Relaxed structures: V4MoMn5

Films of V4MoMn5 with (110) faces were cut to different thicknesses. Each has the bulk's composition, and bare surfaces. The in-plane lattice was held at the bulk's, and all atoms relaxed.

The (110) surface of V4MoMn5 (P4/mmm), 4.0 Å film, relaxed in r2SCAN:
20
Lattice="14.4745 0 0 0 4.0589 0 0 0 15.0137" pbc="T T F"
Mo 0 2.029 6.442
V 2.936 2.029 6.55
V 5.796 2.029 6.552
V 8.679 2.029 6.552
V 11.539 2.029 6.55
Mn 1.471 0 6.665
Mn 4.35 0 6.671
Mn 7.237 0 6.683
Mn 10.124 0 6.671
Mn 13.003 0 6.665
Mn 1.471 2.029 8.349
Mn 4.35 2.029 8.343
Mn 7.237 2.029 8.331
Mn 10.124 2.029 8.343
Mn 13.003 2.029 8.349
V 2.936 0 8.464
V 5.796 0 8.462
V 8.679 0 8.462
V 11.539 0 8.464
Mo 0 0 8.572

The (110) surface of V4MoMn5 (P4/mmm), 4.0 Å film, relaxed in PBEsol:
20
Lattice="14.439 0 0 0 4.0275 0 0 0 15.0137" pbc="T T F"
Mo 0 2.014 6.447
V 2.928 2.014 6.553
V 5.783 2.014 6.557
V 8.656 2.014 6.557
V 11.511 2.014 6.553
Mn 1.471 0 6.666
Mn 4.34 0 6.672
Mn 7.219 0 6.684
Mn 10.099 0 6.672
Mn 12.968 0 6.666
Mn 1.471 2.014 8.348
Mn 4.34 2.014 8.342
Mn 7.219 2.014 8.33
Mn 10.099 2.014 8.342
Mn 12.968 2.014 8.348
V 2.928 0 8.461
V 5.783 0 8.456
V 8.656 0 8.456
V 11.511 0 8.461
Mo 0 0 8.567

The (110) surface of V4MoMn5 (P4/mmm), 6.0 Å film, spin-polarized, relaxed in r2SCAN (doubtful):
30
Lattice="14.4745 0 0 0 4.0589 0 0 0 17.0275" pbc="T T F"
Mo 0 2.029 6.313
V 2.929 2.029 6.251
V 5.797 2.029 6.262
V 8.677 2.029 6.262
V 11.546 2.029 6.251
Mn 1.505 0 6.42
Mn 4.363 0 6.441
Mn 7.237 0 6.445
Mn 10.111 0 6.441
Mn 12.969 0 6.42
Mo 0 0 8.514
V 2.927 0 8.514
V 5.798 0 8.514
V 8.676 0 8.514
V 11.547 0 8.514
Mn 1.535 2.029 8.514
Mn 4.375 2.029 8.514
Mn 7.237 2.029 8.514
Mn 10.099 2.029 8.514
Mn 12.94 2.029 8.514
Mn 1.505 0 10.608
Mn 4.363 0 10.587
Mn 7.237 0 10.582
Mn 10.111 0 10.587
Mn 12.969 0 10.608
Mo 0 2.029 10.715
V 2.929 2.029 10.777
V 5.797 2.029 10.765
V 8.677 2.029 10.765
V 11.546 2.029 10.777

The (110) surface of V4MoMn5 (P4/mmm), 6.0 Å film, spin-polarized, relaxed in PBEsol (doubtful):
30
Lattice="14.439 0 0 0 4.0275 0 0 0 17.0275" pbc="T T F"
Mo 0 2.014 6.358
V 2.914 2.014 6.476
V 5.784 2.014 6.488
V 8.655 2.014 6.488
V 11.525 2.014 6.476
Mn 1.493 0 6.601
Mn 4.349 0 6.612
Mn 7.219 0 6.616
Mn 10.09 0 6.612
Mn 12.946 0 6.601
Mo 0 0 8.514
V 2.933 0 8.514
V 5.784 0 8.514
V 8.655 0 8.514
V 11.506 0 8.514
Mn 1.493 2.014 8.514
Mn 4.344 2.014 8.514
Mn 7.219 2.014 8.514
Mn 10.095 2.014 8.514
Mn 12.946 2.014 8.514
Mn 1.493 0 10.426
Mn 4.349 0 10.415
Mn 7.219 0 10.412
Mn 10.09 0 10.415
Mn 12.946 0 10.426
V 5.784 2.014 10.54
V 8.655 2.014 10.54
V 2.914 2.014 10.551
V 11.525 2.014 10.551
Mo 0 2.014 10.669
